Relaxed structures: SiSn

In SiSn, every Sn atom was replaced by C or Ge. Each began in the structure of SiSn, and the atoms and the lattice relaxed within its symmetry.

SiSn (R3m), relaxed in AM05 (SIESTA):
{"group": "R3m", "cell": {"a": 4.245, "c": 42.079}, "sites": [["Si", "3a", 0, 0, 0.1294], ["Si", "3a", 0, 0, 0.1856], ["Si", "3a", 0, 0, 0.3797], ["Si", "3a", 0, 0, 0.8673], ["Sn", "3a", 0, 0, 0.4418], ["Sn", "3a", 0, 0, 0.6249], ["Sn", "3a", 0, 0, 0.6921], ["Sn", "3a", 0, 0, 0.9292]]}

SiC (R3m), unstable to distortion according to a learned potential, relaxed in PBE (VASP):
{"group": "R3m", "cell": {"a": 2.881, "c": 36.472}, "sites": [["C", "3a", 0, 0, 0.0415], ["C", "3a", 0, 0, 0.3183], ["C", "3a", 0, 0, 0.3605], ["C", "3a", 0, 0, 0.5807], ["Si", "3a", 0, 0, 0.0947], ["Si", "3a", 0, 0, 0.6318], ["Si", "3a", 0, 0, 0.828], ["Si", "3a", 0, 0, 0.8944]]}

SiC (R3m), unstable to distortion according to a learned potential, relaxed in AM05 (SIESTA):
{"group": "R3m", "cell": {"a": 2.883, "c": 35.156}, "sites": [["C", "3a", 0, 0, 0.044], ["C", "3a", 0, 0, 0.3189], ["C", "3a", 0, 0, 0.363], ["C", "3a", 0, 0, 0.5785], ["Si", "3a", 0, 0, 0.0996], ["Si", "3a", 0, 0, 0.6315], ["Si", "3a", 0, 0, 0.8231], ["Si", "3a", 0, 0, 0.8914]]}

SiGe (R3m), relaxed in PBE (VASP):
{"group": "R3m", "cell": {"a": 3.96, "c": 38.811}, "sites": [["Ge", "3a", 0, 0, 0.0644], ["Ge", "3a", 0, 0, 0.3112], ["Ge", "3a", 0, 0, 0.3753], ["Ge", "3a", 0, 0, 0.5614], ["Si", "3a", 0, 0, 0.1269], ["Si", "3a", 0, 0, 0.6239], ["Si", "3a", 0, 0, 0.8129], ["Si", "3a", 0, 0, 0.8739]]}

SiGe (R3m), relaxed in AM05 (SIESTA):
{"group": "R3m", "cell": {"a": 3.951, "c": 38.712}, "sites": [["Ge", "3a", 0, 0, 0.4385], ["Ge", "3a", 0, 0, 0.6247], ["Ge", "3a", 0, 0, 0.6887], ["Ge", "3a", 0, 0, 0.9356], ["Si", "3a", 0, 0, 0.1261], ["Si", "3a", 0, 0, 0.1871], ["Si", "3a", 0, 0, 0.376], ["Si", "3a", 0, 0, 0.8731]]}

SiGe (R3m), held on the lattice of SiSn, relaxed in PBE (VASP):
{"group": "R3m", "cell": {"a": 4.269, "c": 42.375}, "sites": [["Ge", "3a", 0, 0, 0.4391], ["Ge", "3a", 0, 0, 0.6241], ["Ge", "3a", 0, 0, 0.6893], ["Ge", "3a", 0, 0, 0.9351], ["Si", "3a", 0, 0, 0.1266], ["Si", "3a", 0, 0, 0.1864], ["Si", "3a", 0, 0, 0.3767], ["Si", "3a", 0, 0, 0.8727]]}

SiGe (R3m), held on the lattice of SiSn, relaxed in AM05 (SIESTA):
{"group": "R3m", "cell": {"a": 4.245, "c": 42.079}, "sites": [["Ge", "3a", 0, 0, 0.0647], ["Ge", "3a", 0, 0, 0.311], ["Ge", "3a", 0, 0, 0.3758], ["Ge", "3a", 0, 0, 0.5611], ["Si", "3a", 0, 0, 0.1271], ["Si", "3a", 0, 0, 0.6235], ["Si", "3a", 0, 0, 0.8134], ["Si", "3a", 0, 0, 0.8735]]}
